Relaxed structures: SrLaCo

Films of SrLaCo with (100) faces were cut to different thicknesses. Each has the bulk's composition, and bare surfaces. Indices refer to the conventional cell of the ordered crystal (Cmcm). The in-plane lattice was held at the bulk's, and all atoms relaxed.

SrLaCo (Cmcm), relaxed in PBEsol:
{"group": "Cmcm", "cell": {"a": 3.916, "b": 23.869, "c": 3.931}, "sites": [["Co", "4c", 0, 0.0264, 0.75], ["La", "4c", 0, 0.4354, 0.75], ["Sr", "4c", 0, 0.1841, 0.75]]}

The (100) surface of SrLaCo (Cmcm), 7.8 Å film, spin-polarized, relaxed in PBEsol:
24
Lattice="23.8672 0 0 0 3.9311 0 0 0 18.8743" pbc="T T F"
La 1.572 0.983 5.742
La 22.295 2.948 5.742
Sr 8.884 0.983 6.669
Sr 14.983 2.948 6.669
Co 22.858 0.983 7.255
Co 1.01 2.948 7.255
Co 11.525 0.983 7.742
Co 12.342 2.948 7.742
Sr 19.178 0.983 7.93
Sr 4.69 2.948 7.93
La 1.496 0.983 9.256
La 22.371 2.948 9.256
La 13.43 0.983 9.618
La 10.437 2.948 9.618
Sr 7.244 0.983 10.944
Sr 16.623 2.948 10.944
Co 23.458 0.983 11.132
Co 0.409 2.948 11.132
Co 10.924 0.983 11.619
Co 12.943 2.948 11.619
Sr 20.818 0.983 12.205
Sr 3.049 2.948 12.205
La 13.505 0.983 13.132
La 10.362 2.948 13.132
